Relaxed structures: Bi4Se3

In Bi4Se3, one Bi atom in 16 (3-fold site) was replaced by Ag or Cd. All runs used one cell of 28 atoms, in which the atoms and the lattice relaxed.

Ag substituting for Bi (3-fold site) in Bi4Se3 (R-3m), 1 in 16, relaxed in r2SCAN+D3(BJ):
{"group": "R3m", "cell": {"a": 8.422, "c": 40.93}, "sites": [["Ag", "3a", 0, 0, 0.1408], ["Bi", "3a", 0, 0, 0.2892], ["Bi", "3a", 0, 0, 0.7147], ["Bi", "3a", 0, 0, 0.8544], ["Bi", "9b", 0.0016, 0.5008, 0.7127], ["Bi", "9b", 0.0032, 0.5016, 0.2876], ["Bi", "9b", 0.019, 0.5095, 0.852], ["Bi", "9b", 0.1668, 0.3336, 0.4781], ["Se", "3a", 0, 0, 0.4164], ["Se", "3a", 0, 0, 0.5816], ["Se", "3a", 0, 0, 0.9998], ["Se", "9b", 0.1675, 0.3349, 0.918], ["Se", "9b", 0.1693, 0.3386, 0.3347], ["Se", "9b", 0.1717, 0.3433, 0.7513]]}

Ag substituting for Bi (3-fold site) in Bi4Se3 (R-3m), 1 in 16, relaxed in rVV10:
{"group": "R3m", "cell": {"a": 8.626, "c": 40.677}, "sites": [["Ag", "3a", 0, 0, 0.8596], ["Bi", "3a", 0, 0, 0.1448], ["Bi", "3a", 0, 0, 0.2847], ["Bi", "3a", 0, 0, 0.7114], ["Bi", "9b", 0.1669, 0.3339, 0.1886], ["Bi", "9b", 0.1675, 0.3351, 0.6199], ["Bi", "9b", 0.1684, 0.3367, 0.0468], ["Bi", "9b", 0.1763, 0.3526, 0.4801], ["Se", "3a", 0, 0, 0.0004], ["Se", "3a", 0, 0, 0.4211], ["Se", "3a", 0, 0, 0.582], ["Se", "9b", 0.0016, 0.5008, 0.4171], ["Se", "9b", 0.0055, 0.5028, 0.9989], ["Se", "9b", 0.0098, 0.5049, 0.5804]]}

Cd substituting for Bi (3-fold site) in Bi4Se3 (R-3m), 1 in 16, relaxed in r2SCAN+D3(BJ):
{"group": "R3m", "cell": {"a": 8.424, "c": 41.365}, "sites": [["Bi", "3a", 0, 0, 0.2895], ["Bi", "3a", 0, 0, 0.7139], ["Bi", "3a", 0, 0, 0.8537], ["Bi", "9b", 0.0001, 0.5, 0.1441], ["Bi", "9b", 0.0016, 0.5008, 0.7124], ["Bi", "9b", 0.0029, 0.5015, 0.2883], ["Bi", "9b", 0.0108, 0.5054, 0.8521], ["Cd", "3a", 0, 0, 0.1376], ["Se", "3a", 0, 0, 0.0001], ["Se", "3a", 0, 0, 0.4157], ["Se", "3a", 0, 0, 0.5833], ["Se", "9b", 0.1668, 0.3335, 0.9191], ["Se", "9b", 0.1691, 0.3382, 0.3352], ["Se", "9b", 0.1723, 0.3446, 0.7508]]}

Cd substituting for Bi (3-fold site) in Bi4Se3 (R-3m), 1 in 16, relaxed in rVV10:
{"group": "R3m", "cell": {"a": 8.626, "c": 41.052}, "sites": [["Bi", "3a", 0, 0, 0.145], ["Bi", "3a", 0, 0, 0.2859], ["Bi", "3a", 0, 0, 0.7116], ["Bi", "9b", 0.1669, 0.3339, 0.1889], ["Bi", "9b", 0.1673, 0.3346, 0.6203], ["Bi", "9b", 0.1683, 0.3365, 0.0464], ["Bi", "9b", 0.1704, 0.3408, 0.4792], ["Cd", "3a", 0, 0, 0.8617], ["Se", "3a", 0, 0, 0.0004], ["Se", "3a", 0, 0, 0.4203], ["Se", "3a", 0, 0, 0.5826], ["Se", "9b", 0.0039, 0.502, 0.9986], ["Se", "9b", 0.0091, 0.5046, 0.5811], ["Se", "9b", 0.1669, 0.3338, 0.7497]]}
